Relaxed structures: GeS

In GeS, one Ge atom in 16 was replaced by V or W. All runs used one cell of 32 atoms, in which the atoms and the lattice relaxed.

GeS (Pnma), relaxed in rVV10 (our DFT code):
{"group": "Pnma", "cell": {"a": 10.805, "b": 3.721, "c": 4.43}, "sites": [["Ge", "4c", 0.125, 0.25, 0.1384], ["S", "4c", 0.1511, 0.75, 0.5049]]}

GeS (Pnma), relaxed in optPBE-vdW (VASP):
{"group": "Pnma", "cell": {"a": 10.932, "b": 3.683, "c": 4.495}, "sites": [["Ge", "4c", 0.1275, 0.25, 0.138], ["S", "4c", 0.1532, 0.75, 0.5001]]}

V substituting for Ge in GeS (Pnma), 1 in 16, spin-polarized, relaxed in rVV10 (our DFT code):
32
Lattice="0.0082 7.4603 4.3032 0.0082 -7.4603 4.3032 10.8897 0 0.0213" pbc="T T T"
Ge 6.831 0.933 1.631
S 1.587 -0.82 2.025
S 1.587 2.685 2.025
S 9.268 -2.812 2.121
S 9.288 0.933 2.065
Ge 3.986 -0.912 2.697
Ge 3.986 2.777 2.697
Ge 4.16 -4.633 2.767
Ge 9.566 -0.921 3.713
Ge 9.566 2.786 3.713
Ge 9.479 -4.662 3.768
S 7.112 -0.927 4.246
S 7.112 2.792 4.246
S 3.949 -6.528 4.329
S 7.066 -4.652 4.284
S 3.752 0.933 4.349
S 7.066 6.517 4.284
S 3.762 -2.734 4.37
S 3.762 4.599 4.37
V 1.576 -6.528 4.573
Ge 1.346 -2.809 4.969
Ge 1.357 0.933 5.004
Ge 1.346 4.674 4.969
Ge 6.83 -2.775 5.896
Ge 6.811 0.933 5.852
Ge 6.83 4.64 5.896
S 9.277 -2.783 6.424
S 9.228 0.933 6.443
S 1.681 -0.802 6.741
S 1.681 2.667 6.741
Ge 4.168 -0.962 7.07
Ge 9.487 -0.934 8.071

V substituting for Ge in GeS (Pnma), 1 in 16, spin-polarized, relaxed in optPBE-vdW (VASP):
32
Lattice="0.001 7.4012 4.3432 0.001 -7.4012 4.3432 10.9939 0 0.0031" pbc="T T T"
Ge 6.907 0.925 1.643
S 1.615 -0.809 1.995
S 1.615 2.66 1.995
S 9.331 0.925 2.121
S 9.333 -2.792 2.164
Ge 3.988 -0.902 2.694
Ge 3.988 2.752 2.694
Ge 4.174 -4.593 2.772
Ge 9.558 -4.629 3.802
Ge 9.614 -0.912 3.763
Ge 9.614 2.763 3.763
S 3.988 -6.476 4.332
S 7.166 -4.615 4.341
S 7.187 -0.922 4.311
S 7.187 2.772 4.311
S 7.166 6.466 4.341
S 3.765 -2.712 4.373
S 3.748 0.925 4.351
S 3.765 4.562 4.373
V 1.618 -6.476 4.557
Ge 1.371 -2.791 4.986
Ge 1.378 0.925 5.04
Ge 1.371 4.641 4.986
Ge 6.887 0.925 5.918
Ge 6.912 -2.756 5.959
Ge 6.912 4.606 5.959
S 9.334 -2.759 6.507
S 9.287 0.925 6.515
S 1.711 -0.797 6.773
S 1.711 2.647 6.773
Ge 4.175 -0.958 7.115
Ge 9.559 -0.922 8.146

V substituting for Ge in GeS (Pnma), 1 in 16, spin-polarized, relaxed in r2SCAN+rVV10 (our DFT code):
32
Lattice="-0.0049 7.2228 4.3188 -0.0049 -7.2228 4.3188 10.6532 0 -0.0113" pbc="T T T"
Ge 6.666 -2.728 1.637
Ge 6.655 0.903 1.665
S 1.559 -0.817 1.955
S 1.559 2.622 1.955
S 9.051 -2.732 2.214
S 9.028 0.903 2.19
Ge 3.884 -0.893 2.631
Ge 3.884 2.698 2.631
Ge 4.073 -4.489 2.735
Ge 9.292 -4.536 3.784
Ge 9.336 -0.89 3.787
Ge 9.336 2.696 3.787
Ge 9.292 6.342 3.784
S 3.647 0.903 4.247
S 3.862 -6.32 4.265
S 3.652 -2.649 4.289
S 6.946 -0.909 4.334
S 6.946 2.715 4.334
S 3.652 4.455 4.289
S 6.961 -4.506 4.377
S 6.961 6.312 4.377
V 1.479 -6.32 4.466
Ge 1.298 -2.707 4.926
Ge 1.325 0.903 4.935
Ge 1.298 4.513 4.926
Ge 6.606 0.903 5.887
Ge 6.661 -2.689 5.956
S 9.046 -2.685 6.533
S 8.965 0.903 6.501
S 1.654 -0.795 6.626
S 1.654 2.601 6.626
Ge 4.069 -0.928 7.054

W substituting for Ge in GeS (Pnma), 1 in 16, spin-polarized, relaxed in rVV10 (our DFT code):
32
Lattice="0.1354 7.4226 4.3238 0.1354 -7.4226 4.3238 10.8837 0 0.33" pbc="T T T"
W 1.436 0.928 0.653
Ge 7.027 0.928 1.71
S 9.699 0.928 2.002
S 9.307 -2.776 2.152
S 1.713 -0.884 2.308
S 1.713 2.74 2.308
Ge 4.18 -0.891 2.941
Ge 4.18 2.746 2.941
S 1.607 -4.843 2.95
Ge 4.138 -4.628 2.972
Ge 9.502 -4.62 3.838
Ge 9.727 -0.944 3.791
Ge 9.727 2.799 3.791
S 7.249 -0.901 4.322
S 7.249 2.757 4.322
S 7.07 -4.642 4.399
S 7.07 6.498 4.399
S 3.971 -6.495 4.61
S 3.958 -2.709 4.587
S 3.891 0.928 4.609
S 3.958 4.564 4.587
Ge 1.537 -2.862 5.057
Ge 1.537 4.717 5.057
Ge 1.485 0.928 5.299
Ge 6.982 -2.75 6.007
Ge 6.959 0.928 5.957
Ge 6.982 4.606 6.007
S 9.442 -2.791 6.475
S 9.386 0.928 6.534
Ge 4.274 -0.939 7.295
S 1.742 -0.724 7.274
Ge 9.638 -0.947 8.162

W substituting for Ge in GeS (Pnma), 1 in 16, spin-polarized, relaxed in optPBE-vdW (VASP):
32
Lattice="0.1363 7.359 4.3775 0.1363 -7.359 4.3775 10.9304 0 0.3348" pbc="T T T"
W 1.47 0.92 0.626
Ge 7.097 0.92 1.756
S 9.711 0.92 2.05
S 9.328 -2.759 2.214
S 1.727 -0.87 2.307
S 1.727 2.71 2.307
S 1.623 -4.807 2.994
Ge 4.125 -4.595 2.995
Ge 4.162 -0.879 2.965
Ge 4.162 2.719 2.965
Ge 9.763 -0.936 3.833
Ge 9.763 2.776 3.833
Ge 9.539 -4.579 3.905
S 7.311 -0.893 4.41
S 7.311 2.732 4.41
S 7.138 -4.601 4.491
S 7.138 6.441 4.491
S 3.989 -6.439 4.644
S 3.954 -2.693 4.609
S 3.87 0.92 4.641
S 3.954 4.533 4.609
Ge 1.553 -2.897 5.055
Ge 1.553 4.737 5.055
Ge 1.495 0.92 5.381
Ge 7.008 0.92 6.041
Ge 7.033 -2.721 6.094
Ge 7.033 4.561 6.094
S 9.465 -2.76 6.591
S 9.411 0.92 6.665
Ge 4.261 -0.925 7.372
S 1.76 -0.712 7.372
Ge 9.675 -0.94 8.283
